Relaxed structures: RuCuO4

The outermost plane of O on both faces of a (010) film of RuCuO4 was replaced by N, S or Se. The film has 24 atoms in its cell. They relaxed, at the in-plane lattice that an earlier step gave it.

A (010) film of RuCuO4, about 9 Å thick ({100} on the underlying tetragonal axes), relaxed in PBEsol:
24
Lattice="5.4923 -0.0001 0 -1.8849 4.9974 0 0 0 21.5485" pbc="T T F"
O -0.725 3.584 6.233
O 3.008 1.41 6.527
Ru 4.295 2.348 7.358
Cu 2.311 0.001 7.475
O 5.023 0.884 8.024
O 0.651 3.266 8.179
O 3.366 3.207 8.643
O 1.763 0.893 9.036
Ru 1.698 2.687 9.616
Cu 0.067 0.147 9.763
O 1.899 4.436 10.313
O 0.175 2.124 10.569
O 2.921 2.124 10.98
O -0.847 4.436 11.236
Cu 2.813 0.147 11.785
Ru 4.444 2.687 11.933
O 4.509 0.893 12.513
O 0.62 3.207 12.905
O 3.398 3.266 13.369
O 2.276 0.884 13.524
Cu 5.057 0.001 14.073
Ru 1.548 2.348 14.191
O 0.262 1.41 15.022
O 2.021 3.584 15.316

A (010) film of RuCuO4, about 9 Å thick ({100} on the underlying tetragonal axes), with N for the outermost O, relaxed in PBEsol:
24
Lattice="5.4923 -0.0001 0 -1.8849 4.9974 0 0 0 22.0804" pbc="T T F"
O 2.726 1.422 6.657
N -0.757 3.463 6.661
Ru 4.017 2.22 7.55
Cu 0.169 4.876 7.66
O 5.085 0.926 8.106
O 1.058 3.403 8.407
O 3.522 3.159 9.014
O 1.779 0.919 9.287
Ru 1.754 2.73 9.885
Cu 0.118 0.179 10.01
O 2.001 4.49 10.607
O 0.174 2.198 10.762
O 2.92 2.198 11.318
O -0.745 4.49 11.473
Cu 2.865 0.179 12.07
Ru -0.993 2.73 12.195
O 4.525 0.919 12.793
O 0.776 3.159 13.066
O 3.804 3.403 13.674
O 2.338 0.926 13.974
Cu 2.915 4.876 14.42
Ru 1.271 2.22 14.531
O -0.02 1.423 15.423
N 1.989 3.463 15.42

A (010) film of RuCuO4, about 9 Å thick ({100} on the underlying tetragonal axes), with S for the outermost O, relaxed in PBEsol:
24
Lattice="5.4923 -0.0001 0 -1.8849 4.9974 0 0 0 22.0804" pbc="T T F"
S -0.203 3.365 6.269
O 3.034 1.199 6.649
Ru 4.135 2.195 7.692
Cu 0.397 4.905 7.77
O 4.93 0.825 8.43
O 2.909 3.295 8.37
O 0.204 3.387 8.888
O 1.745 1.038 9.252
Ru 1.72 2.825 9.869
Cu 0.17 0.273 10.086
O 2.076 4.482 10.642
O 3.274 2.194 10.871
O 0.528 2.194 11.21
O -0.671 4.482 11.439
Cu 2.916 0.273 11.994
Ru -1.026 2.825 12.212
O 4.491 1.038 12.828
O 2.95 3.387 13.193
O 2.184 0.825 13.651
O 0.163 3.295 13.711
Cu 3.143 4.905 14.31
Ru 1.388 2.195 14.388
O 0.288 1.199 15.431
S 2.543 3.365 15.811

A (010) film of RuCuO4, about 9 Å thick ({100} on the underlying tetragonal axes), with Se for the outermost O, relaxed in PBEsol:
24
Lattice="5.4923 -0.0001 0 -1.8849 4.9974 0 0 0 22.0804" pbc="T T F"
Se -0.125 3.356 6.136
O 3.037 1.209 6.659
Ru 4.139 2.195 7.723
Cu 0.424 4.921 7.779
O 4.916 0.805 8.441
O 2.904 3.296 8.374
O 0.192 3.378 8.851
O 1.733 1.034 9.256
Ru 1.709 2.824 9.867
Cu 0.164 0.263 10.085
O 2.048 4.495 10.624
O 3.252 2.208 10.879
O 0.505 2.208 11.201
O -0.698 4.495 11.456
Cu 2.91 0.263 11.995
Ru -1.037 2.824 12.213
O 4.479 1.034 12.824
O 2.938 3.378 13.229
O 2.17 0.805 13.639
O 0.158 3.296 13.707
Cu 3.17 4.921 14.302
Ru 1.393 2.195 14.357
O 0.291 1.209 15.421
Se 2.621 3.356 15.945
